Crystal record: W2MoN3 (P3m1)

The starting structure is that of WN (P6_3mc), with 1/3 of the W replaced by Mo in one ordered arrangement.

The geometry is from PBE (420 eV cutoff) under symmetry constraints. Values from the machine-learned potential PET-OMat-S and r2SCAN follow a separate relaxation.

Computing times, on virtual CPUs of a shared Intel Xeon (Granite Rapids) server
Method | k-points | One run
PBE | 12×12×2 | 86 s on 1 CPU
r2SCAN | 12×12×2 | 45 s on 1 CPU
PET-OMat-S | n/a | under 1 s on 1 CPU
One run is the wall time to compute the 12-atom cell from scratch, at fixed geometry with those k-points, plus any analysis of its bands, orbitals and charges, which differs between methods.

The density of states is a broadened average over interpolated bands, and can be 20% or more from the value at the Fermi level itself. PBE: This metal's shear constants change too much with the k-mesh or smearing to give. The k-mesh alone can make changes of about 3% in the density of states, so its trend here is hardly resolved.

Formation energy (eV/atom): PBE gives −0.094, PET-OMat-S gives −0.201, r2SCAN gives −0.161
Bulk modulus (GPa): PBE gives 284, PET-OMat-S gives 285
Density of states within 0.4 eV of E_F (states/eV per atom): PBE gives 0.69, r2SCAN gives 0.64

At 0 K, PBE finds no imaginary vibration at the zone centre.

Trigonal, P3m1 (No. 156), with a = 2.930 Å, c = 19.131 Å
N 1a (0, 0, 0.0112), 1b (1/3, 2/3, 0.1782), 1a (0, 0, 0.3439), 1b (1/3, 2/3, 0.5102), 1a (0, 0, 0.6759), 1b (1/3, 2/3, 0.8428)
Mo 1b (1/3, 2/3, 0.2826), 1b (1/3, 2/3, 0.6149)
W 1a (0, 0, 0.1157), 1a (0, 0, 0.4475), 1a (0, 0, 0.7794), 1b (1/3, 2/3, 0.9475)